Relaxed structures: CaHfNi2C2

One point defect at a time was put into CaHfNi2C2: Ni-on-C antisite; Ca vacancy; Hf vacancy. The perfect cell has 24 atoms. Its lattice was held, and the atoms relaxed.

A neutral Ni-on-C antisite in CaHfNi2C2 (P-4m2), 24-atom cell, relaxed in LDA:
{"group": "Imm2", "cell": {"a": 7.056, "b": 7.056, "c": 13.12}, "sites": [["C", "2a", 0, 0, 0.1075], ["C", "2a", 0, 0, 0.5997], ["C", "2b", 0, 0.5, 0.6086], ["C", "8e", 0.2462, 0.2501, 0.8904], ["Ca", "4d", 0, 0.2111, 0.2588], ["Ca", "4d", 0, 0.2468, 0.7468], ["Hf", "4d", 0, 0.2458, 0.0007], ["Hf", "4d", 0, 0.2606, 0.4971], ["Ni", "2b", 0, 0.5, 0.1634], ["Ni", "4c", 0.2383, 0.5, 0.8985], ["Ni", "4c", 0.2435, 0, 0.5816], ["Ni", "4c", 0.2487, 0, 0.8928], ["Ni", "4c", 0.2499, 0.5, 0.6033]]}

A neutral Ca vacancy in CaHfNi2C2 (P-4m2), 24-atom cell, relaxed in LDA:
{"group": "I-4m2", "cell": {"a": 7.056, "c": 13.12}, "sites": [["C", "8i", 0, 0.2468, 0.6445], ["C", "8i", 0, 0.2544, 0.1399], ["Ca", "2b", 0, 0, 0.5], ["Ca", "4f", 0, 0.5, 0.5024], ["Hf", "2c", 0, 0.5, 0.25], ["Hf", "2d", 0, 0.5, 0.75], ["Hf", "4e", 0, 0, 0.2424], ["Ni", "16j", 0.2426, 0.2514, 0.3497]]}

A neutral Hf vacancy in CaHfNi2C2 (P-4m2), 24-atom cell, relaxed in LDA:
{"group": "I-4m2", "cell": {"a": 7.056, "c": 13.12}, "sites": [["C", "8i", 0, 0.2485, 0.3902], ["C", "8i", 0, 0.2574, 0.894], ["Ca", "2c", 0, 0.5, 0.25], ["Ca", "2d", 0, 0.5, 0.75], ["Ca", "4e", 0, 0, 0.241], ["Hf", "2b", 0, 0, 0.5], ["Hf", "4f", 0, 0.5, 0.0035], ["Ni", "16j", 0.2411, 0.2537, 0.6014]]}
